La3Y3TaNbSe14 (P1)

La3Y3TaNbSe14 was derived from La3Y3Ta2O14 (Pm; itself made from La3NbO7 by substitution) by replacing 50% of the Ta by Nb in an ordered pattern, then replacing O by Se.

Method
PBEsol: plane-wave DFT (VASP), gave the structure
HSE06@PBE: hybrid DFT (GPAW), at the PBEsol geometry
MACE-MPA-0: machine-learned potential, relaxed for itself

Computing times, on virtual CPUs of a shared server
Method | k-points | One run
PBEsol (VASP) | 3×2×3 | not given
revTPSS (VASP) | 3×2×3 | not given
HSE06@PBE (GPAW) | 2×1×2 | 4.4 min on 8 CPUs
MACE-MPA-0 | n/a | under 1 s on 1 CPU
One run is the wall time to compute the 22-atom cell from scratch, at fixed geometry with those k-points, plus any analysis of its bands, orbitals and charges, which differs between methods.

Structure
The crystal is triclinic (P1). Its primitive cell in POSCAR format:
La3Y3TaNbSe14
1.0
8.0814 -0.1532 -0.0724
0.0887 0.0563 -9.2028
-2.9822 7.5614 -0.0137
Se Y La Nb Ta
14 3 3 1 1
Direct
0.6196 0.5145 0.591
0.3911 0.0202 0.3784
0.0751 0.4867 0.8503
0.9008 0.9799 0.1981
0.8084 0.5062 0.1133
0.1484 0.0082 0.9011
0.1903 0.6752 0.4598
0.8404 0.1808 0.5286
0.4128 0.702 0.1455
0.6191 0.195 0.8367
0.2065 0.2936 0.5019
0.8233 0.7989 0.5457
0.5247 0.8227 0.8046
0.4338 0.3123 0.1718
0.5218 0.0172 0.087
0.14 0.9755 0.5582
0.9146 0.4962 0.483
0.4334 0.4945 0.8473
0.0429 0.2507 0.0941
0.9216 0.756 0.9406
0.4785 0.7584 0.4486
0.5529 0.2554 0.5145

Properties
Property | PBEsol | HSE06@PBE | MACE-MPA-0
Band gap (eV) | 0.65 | 1.61 | n/a
Formation energy (eV/atom) | −1.481 | n/a | −1.473
Volume per atom (Å³) | 25.37 | n/a | 26.98
Bulk modulus (GPa) | n/a | n/a | 38

In PBEsol the valence edge is mainly Se p.

Stability
At 0 K, MACE-MPA-0 finds no imaginary vibration at the zone centre.